Relaxed structures: YAg8Al4

In YAg8Al4, one Ag atom in 16 (12-fold site) was replaced by Li, Cu or Pb. All runs used one cell of 26 atoms, in which the atoms and the lattice relaxed.

YAg8Al4 (C2/m), relaxed in PBEsol:
{"group": "C2/m", "cell": {"a": 10.579, "b": 9.16, "c": 5.305, "beta": 120.02}, "sites": [["Ag", "4g", 0, 0.3446, 0], ["Ag", "4h", 0, 0.2164, 0.5], ["Ag", "4i", 0.1554, 0.5, 0.656], ["Ag", "4i", 0.2163, 0, 0.7164], ["Al", "4e", 0.25, 0.25, 0], ["Al", "4f", 0.25, 0.25, 0.5], ["Y", "2a", 0, 0, 0]]}

Li substituting for Ag (12-fold site) in YAg8Al4 (C2/m), 1 in 16, relaxed in PBEsol:
26
Lattice="-4.5615 -4.5832 -2.6497 4.5615 -4.5832 -2.6497 4.5615 -4.5758 7.9362" pbc="T T T"
Y 0.014 -9.17 -5.275
Ag 1.99 -9.164 -2.653
Ag -0.005 -7.19 -2.655
Ag -1.39 -4.597 -2.649
Al 2.282 -11.446 -1.322
Al 2.275 -6.862 -1.333
Y 0.014 -9.159 -0.03
Ag 3.171 -9.148 -0.007
Ag 4.556 -6.556 -0.001
Ag 0.003 -6.006 -0.001
Ag 2.567 -4.581 -0.003
Ag 0.003 -3.157 -0.006
Al 2.271 -11.439 1.31
Al 2.262 -6.863 1.328
Al 2.275 -2.3 1.327
Ag 4.595 -10.575 2.626
Ag 1.993 -9.161 2.64
Ag -0.05 -7.25 2.644
Ag 4.595 -7.747 2.654
Ag 1.447 -4.588 2.731
Al 2.271 -6.883 3.97
Ag 6.008 -9.15 5.199
Ag 4.511 -6.488 5.285
Li 2.532 -4.578 5.29
Al 2.282 -6.876 6.603
Al 6.824 -6.875 6.602

Li substituting for Ag (12-fold site) in YAg8Al4 (C2/m), 1 in 16, relaxed in HSE06:
26
Lattice="-4.6255 -4.6521 -2.6851 4.6255 -4.6521 -2.6851 4.6255 -4.6343 8.0242" pbc="T T T"
Y 0.017 -9.308 -5.346
Ag 2.023 -9.3 -2.693
Ag -0.004 -7.294 -2.694
Ag -1.416 -4.667 -2.688
Al 2.309 -6.964 -1.355
Al 2.312 -11.61 -1.349
Y 0.017 -9.291 -0.04
Ag 3.209 -9.28 -0.013
Ag 4.622 -6.653 -0.006
Ag 0.005 -6.103 -0.012
Ag 2.606 -4.648 -0.008
Ag 0.005 -3.192 -0.004
Al 2.298 -11.6 1.314
Al 2.293 -6.962 1.337
Al 2.309 -2.332 1.34
Ag 4.656 -10.734 2.642
Ag 2.019 -9.291 2.662
Ag 4.656 -7.848 2.682
Ag -0.055 -7.353 2.667
Ag 1.483 -4.652 2.755
Al 2.298 -6.982 4.009
Ag 6.108 -9.277 5.253
Ag 4.571 -6.577 5.342
Li 2.562 -4.639 5.347
Al 2.312 -6.972 6.672
Al 6.919 -6.968 6.672

Cu substituting for Ag (12-fold site) in YAg8Al4 (C2/m), 1 in 16, relaxed in PBEsol:
26
Lattice="-4.5724 -4.545 -2.6424 4.5724 -4.545 -2.6424 4.5724 -4.5433 7.9243" pbc="T T T"
Ag 1.971 -9.09 -2.643
Ag -0.009 -7.113 -2.643
Ag -1.416 -4.51 -2.623
Al 2.274 -6.82 -1.323
Ag 3.157 -9.124 -0.021
Ag 4.564 -6.521 -0.001
Ag -0.011 -5.96 0.023
Ag 2.576 -4.545 -0.001
Ag -0.011 -3.129 -0.024
Al 2.281 -6.822 1.325
Al 2.274 -2.269 1.321
Ag 4.608 -10.489 2.613
Ag 2.045 -9.089 2.64
Ag -0.018 -7.225 2.642
Ag 4.608 -7.688 2.668
Ag 1.422 -4.562 2.698
Y 4.563 -4.551 2.653
Al 6.862 -11.291 3.951
Al 6.871 -6.875 3.955
Al 2.299 -6.758 3.968
Al 2.289 -2.341 3.972
Ag 5.994 -9.071 5.225
Y 9.135 -9.082 5.27
Ag 4.554 -6.407 5.281
Cu 2.569 -4.544 5.283
Al 6.853 -6.81 6.598

Cu substituting for Ag (12-fold site) in YAg8Al4 (C2/m), 1 in 16, relaxed in HSE06:
26
Lattice="-4.6359 -4.6148 -2.6791 4.6359 -4.6148 -2.6791 4.6359 -4.6008 8.0134" pbc="T T T"
Ag 2.001 -9.226 -2.685
Ag -0.009 -7.222 -2.685
Al 2.306 -6.922 -1.347
Ag 3.191 -9.255 -0.029
Ag 4.627 -6.616 -0.006
Ag -0.01 -6.056 0.006
Ag 2.611 -4.611 -0.006
Ag -0.01 -3.167 -0.018
Al 2.312 -6.92 1.334
Al 2.306 -2.301 1.335
Ag 4.668 -10.647 2.629
Ag 2.065 -9.219 2.661
Ag 4.668 -7.791 2.693
Ag -0.017 -7.315 2.663
Ag 1.454 -4.622 2.724
Y 4.626 -4.613 2.68
Al 6.957 -11.454 3.985
Al 6.966 -6.971 3.994
Al 2.33 -6.852 4.008
Al 2.321 -2.369 4.017
Ag 6.09 -9.202 5.277
Y 9.262 -9.21 5.322
Ag 4.619 -6.508 5.338
Cu 2.61 -4.604 5.34
Ag 3.191 -9.183 5.351
Al 6.948 -6.904 6.668

Pb substituting for Ag (12-fold site) in YAg8Al4 (C2/m), 1 in 16, relaxed in PBEsol:
26
Lattice="-4.5658 -4.6678 -2.6637 4.5658 -4.6678 -2.6637 4.5658 -4.7011 8.0497" pbc="T T T"
Y 0.009 -9.335 -5.268
Ag -1.427 -4.758 -2.685
Ag 1.968 -9.344 -2.649
Ag -0.002 -7.334 -2.65
Ag 1.43 -4.738 -2.601
Al 2.279 -11.521 -1.318
Al -2.279 -7.011 -1.321
Al 2.286 -7.009 -1.313
Al -2.287 -2.499 -1.317
Al 2.278 -2.363 -1.337
Y 0.009 -9.352 -0.031
Ag 4.564 -6.686 0.015
Ag 0.004 -6.145 -0.002
Ag 2.597 -4.676 0.015
Ag 0.004 -3.208 0.031
Ag 3.139 -9.263 0.051
Al 2.271 -11.508 1.365
Al 2.278 -6.989 1.366
Ag 4.547 -7.879 2.649
Ag 1.43 -4.614 2.63
Ag 1.877 -9.361 2.708
Ag 0.027 -7.15 2.713
Ag 4.547 -10.842 2.766
Al 2.271 -7.213 4.05
Ag 4.593 -6.904 5.366
Pb 2.682 -4.693 5.371

Pb substituting for Ag (12-fold site) in YAg8Al4 (C2/m), 1 in 16, relaxed in HSE06:
26
Lattice="-4.6309 -4.7357 -2.6979 4.6309 -4.7357 -2.6979 4.6309 -4.7596 8.1358" pbc="T T T"
Y 0.006 -9.466 -5.347
Ag 1.985 -9.477 -2.687
Ag -0.006 -7.435 -2.686
Ag -1.458 -4.818 -2.71
Ag 1.457 -4.795 -2.64
Al 2.306 -11.684 -1.343
Al 2.316 -7.107 -1.338
Al -2.325 -2.535 -1.334
Al 2.314 -2.391 -1.349
Ag 3.173 -9.401 0.033
Ag 4.625 -6.784 0.009
Ag 0 -6.253 -0.005
Ag 2.629 -4.742 0.01
Ag 0 -3.23 0.026
Al 2.308 -11.675 1.373
Al 2.314 -7.092 1.37
Al 2.316 -2.376 1.359
Ag 1.93 -9.489 2.729
Ag 4.622 -7.972 2.683
Ag 0.03 -7.268 2.732
Y 4.637 -4.753 2.67
Ag 1.457 -4.688 2.661
Ag 4.622 -11.007 2.775
Al 2.308 -7.304 4.086
Ag 4.661 -6.975 5.425
Pb 2.715 -4.754 5.427
